Crystal record: Cd8Se5STe2 (F222)

Cd8Se5STe2 was derived from Pb4Se3Te (Pmmm; itself made from PbSe by substitution) by rearranging the Se and Te atoms into a pattern of space group Fmmm, then replacing 16.7% of the Se by S in an ordered pattern, then replacing Pb by Cd.

r2SCAN: meta-GGA DFT (VASP), gave the structure
PBEsol: plane-wave DFT (GPAW), relaxed for itself
PET-MAD-S 1.6: machine-learned potential, relaxed for itself

Computing times, on virtual CPUs of a shared Intel Xeon server
Method | k-points | One run
r2SCAN (VASP) | 5×5×5 | not given
r2SCAN (GPAW) | 5×5×5 | 33 min on 8 CPUs
PBEsol (GPAW) | 5×5×5 | 2.9 min on 8 CPUs
HSE06 (VASP) | 3×3×3 | not given
PET-MAD-S 1.6 | n/a | under 1 s on 1 CPU
One run is the wall time to compute the 16-atom cell from scratch, at fixed geometry with those k-points, plus any analysis of its bands, orbitals and charges, which differs between methods.

A machine-learned potential finds that this structure, once disturbed, distorts and gains at least 29 meV per atom. The formation energy's elemental references include the S8 molecule. The density of states is a broadened average over interpolated bands, and can be 20% or more from the value at the Fermi level itself.

Property | Method and value
Formation energy (eV/atom) | r2SCAN gives −0.564, PBEsol gives −0.403, PET-MAD-S 1.6 gives −0.583
Volume per atom (Å³) | r2SCAN gives 24.07, PBEsol gives 23.08, PET-MAD-S 1.6 gives 23.98
Density of states within 0.4 eV of E_F (states/eV per atom) | r2SCAN gives 0.28, PBEsol gives 0.32

It has no band gap in r2SCAN, and the states at the Fermi level are mainly Se p and Te p.

At 0 K, PET-MAD-S 1.6 finds a vibration that is very soft or unstable.

data_Cd8Se5STe2
_symmetry_space_group_name_H-M 'F222'
_symmetry_Int_Tables_number 22
_cell_length_a 8.172
_cell_length_b 11.521
_cell_length_c 16.36
_cell_angle_alpha 90
_cell_angle_beta 90
_cell_angle_gamma 90
loop_
_atom_site_label
_atom_site_fract_x
_atom_site_fract_y
_atom_site_fract_z
S1 0.25 0.25 0.75
Se1 0.25 0.25 0.25
Se2 0 0 0.3763
Te1 0 0 0.1264
Se3 0.25 0.25 0.504
Cd1 0.25 0.0061 0.75
Cd2 0.0076 0.2424 0.6283
Cd3 0.267 0 0